Relaxed structures: Sc5AlN6

Films of Sc5AlN6 with (100) faces were cut to different thicknesses. Each has the bulk's composition, and bare surfaces. The in-plane lattice was held at the bulk's, and all atoms relaxed.

Sc5AlN6 (C2/m), relaxed in PBE (Quantum ESPRESSO):
{"group": "C2/m", "cell": {"a": 13.739, "b": 3.148, "c": 6.285, "beta": 103.22}, "sites": [["Al", "2b", 0, 0.5, 0], ["N", "4i", 0.0002, 0, 0.763], ["N", "4i", 0.1624, 0.5, 0.0809], ["N", "4i", 0.1654, 0.5, 0.5832], ["Sc", "2d", 0, 0.5, 0.5], ["Sc", "4i", 0.1649, 0, 0.3296], ["Sc", "4i", 0.1649, 0, 0.8352]]}

The (100) surface of Sc5AlN6 (C2/m), 6.7 Å film, relaxed in PBE (Quantum ESPRESSO):
12
Lattice="3.1481 0 0 0 6.2853 0 0 0 17.4297" pbc="T T F"
N 0 4.713 6.541
Sc 1.574 0.019 6.571
N 0 1.57 6.606
Sc 1.574 3.122 6.571
N 1.574 0.069 8.715
Al 0 1.57 8.715
N 1.574 3.072 8.715
Sc 0 4.713 8.715
N 0 1.57 10.823
Sc 1.574 0.019 10.859
Sc 1.574 3.122 10.859
N 0 4.713 10.889

The (100) surface of Sc5AlN6 (C2/m), 13.4 Å film, relaxed in PBE (Quantum ESPRESSO):
24
Lattice="3.1481 0 0 0 6.2853 0 0 0 24.127" pbc="T T F"
Sc 1.574 0.019 6.573
N 0 1.57 6.605
Sc 1.574 3.122 6.574
N 0 4.712 6.555
N 1.574 0.077 8.717
Al 0 1.57 8.707
N 1.574 3.064 8.719
Sc 0 4.713 8.722
Sc 1.574 0.018 10.926
N 0 1.572 10.892
Sc 1.574 3.124 10.926
N 0 4.708 10.937
N 1.574 0.003 13.19
Sc 0 1.587 13.201
N 1.574 3.139 13.235
Sc 0 4.693 13.201
N 0 1.647 15.408
Al 1.574 3.141 15.42
N 0 4.635 15.41
Sc 1.574 6.283 15.405
N 1.574 3.141 17.522
Sc 0 1.589 17.553
Sc 0 4.692 17.554
N 1.574 6.284 17.572

The (100) surface of Sc5AlN6 (C2/m), 20.1 Å film, relaxed in PBE (Quantum ESPRESSO):
36
Lattice="3.1481 0 0 0 6.2853 0 0 0 30.8243" pbc="T T F"
Sc 1.574 0.019 6.577
N 0 1.57 6.609
Sc 1.574 3.122 6.578
N 0 4.713 6.559
N 1.574 0.076 8.721
Al 0 1.57 8.711
N 1.574 3.064 8.723
Sc 0 4.713 8.726
Sc 1.574 0.018 10.93
N 0 1.572 10.895
Sc 1.574 3.124 10.93
N 0 4.709 10.941
N 1.574 0.003 13.199
Sc 0 1.587 13.206
N 1.574 3.139 13.238
Sc 0 4.694 13.206
N 0 1.651 15.41
Al 1.574 3.141 15.412
N 0 4.631 15.415
Sc 1.574 6.283 15.412
Sc 0 1.587 17.618
N 1.574 3.143 17.586
Sc 0 4.695 17.618
N 1.574 6.279 17.625
N 0 1.573 19.884
Sc 1.574 3.158 19.895
N 0 4.71 19.93
Sc 1.574 6.264 19.894
Sc 0 1.568 22.098
N 1.574 3.217 22.101
Al 0 4.711 22.113
N 1.574 6.205 22.103
Sc 1.574 3.16 24.246
N 0 4.711 24.215
Sc 1.574 6.263 24.247
N 0 1.569 24.266
